Relaxed structures: Zr3Se4Te2

One point defect at a time was put into Zr3Se4Te2: Se vacancy (site 3 of 4); Te vacancy (site 1 of 2); F interstitial. The perfect cell has 36 atoms. Its lattice was held, and the atoms relaxed.

A neutral Se vacancy (site 3 of 4) in Zr3Se4Te2 (P3m1), 36-atom cell, relaxed in rVV10:
{"group": "P3m1", "cell": {"a": 7.76, "c": 19.21}, "sites": [["Se", "1a", 0, 0, 0.2413], ["Se", "1a", 0, 0, 0.9215], ["Se", "1b", "1/3", "2/3", 0.0854], ["Se", "3d", 0.0024, 0.5012, 0.5826], ["Se", "3d", 0.3333, 0.1667, 0.0854], ["Se", "3d", 0.5001, 0.0003, 0.9211], ["Se", "3d", 0.5009, 0.0019, 0.2421], ["Te", "1b", "1/3", "2/3", 0.4197], ["Te", "1b", "1/3", "2/3", 0.7622], ["Te", "3d", 0.3301, 0.1651, 0.76], ["Te", "3d", 0.3305, 0.1652, 0.4207], ["Zr", "1c", "2/3", "1/3", 0.0037], ["Zr", "1c", "2/3", "1/3", 0.3225], ["Zr", "1c", "2/3", "1/3", 0.6628], ["Zr", "3d", 0.1666, 0.3332, 0.0036], ["Zr", "3d", 0.1669, 0.3337, 0.3202], ["Zr", "3d", 0.1704, 0.3409, 0.6639]]}

A neutral Te vacancy (site 1 of 2) in Zr3Se4Te2 (P3m1), 36-atom cell, relaxed in rVV10:
{"group": "P3m1", "cell": {"a": 7.76, "c": 19.21}, "sites": [["Se", "1a", 0, 0, 0.0868], ["Se", "1c", "2/3", "1/3", 0.2396], ["Se", "1c", "2/3", "1/3", 0.5813], ["Se", "1c", "2/3", "1/3", 0.9227], ["Se", "3d", 0.0002, 0.5001, 0.0869], ["Se", "3d", 0.1649, 0.3297, 0.2444], ["Se", "3d", 0.1663, 0.3325, 0.581], ["Se", "3d", 0.1667, 0.3335, 0.9227], ["Te", "1a", 0, 0, 0.7601], ["Te", "3d", 0.0004, 0.5002, 0.7598], ["Te", "3d", 0.5015, 0.003, 0.421], ["Zr", "1b", "1/3", "2/3", 0.0045], ["Zr", "1b", "1/3", "2/3", 0.3231], ["Zr", "1b", "1/3", "2/3", 0.6602], ["Zr", "3d", 0.3331, 0.1666, 0.6606], ["Zr", "3d", 0.3332, 0.1666, 0.0046], ["Zr", "3d", 0.3443, 0.1722, 0.3196]]}

A neutral F interstitial in Zr3Se4Te2 (P3m1), 36-atom cell, relaxed in rVV10:
{"group": "P3m1", "cell": {"a": 7.76, "c": 19.21}, "sites": [["F", "1a", 0, 0, 0.5305], ["Se", "1b", "1/3", "2/3", 0.2383], ["Se", "1b", "1/3", "2/3", 0.5867], ["Se", "1b", "1/3", "2/3", 0.9212], ["Se", "1c", "2/3", "1/3", 0.0855], ["Se", "3d", 0.1672, 0.3345, 0.0861], ["Se", "3d", 0.3323, 0.1661, 0.2392], ["Se", "3d", 0.3325, 0.1662, 0.9229], ["Se", "3d", 0.3742, 0.1871, 0.585], ["Te", "1c", "2/3", "1/3", 0.4167], ["Te", "1c", "2/3", "1/3", 0.7685], ["Te", "3d", 0.1556, 0.3112, 0.759], ["Te", "3d", 0.1677, 0.3353, 0.4174], ["Zr", "1a", 0, 0, 0.0047], ["Zr", "1a", 0, 0, 0.3184], ["Zr", "1a", 0, 0, 0.6358], ["Zr", "3d", 0.0002, 0.5001, 0.0039], ["Zr", "3d", 0.0007, 0.5003, 0.3174], ["Zr", "3d", 0.0024, 0.5012, 0.6674]]}
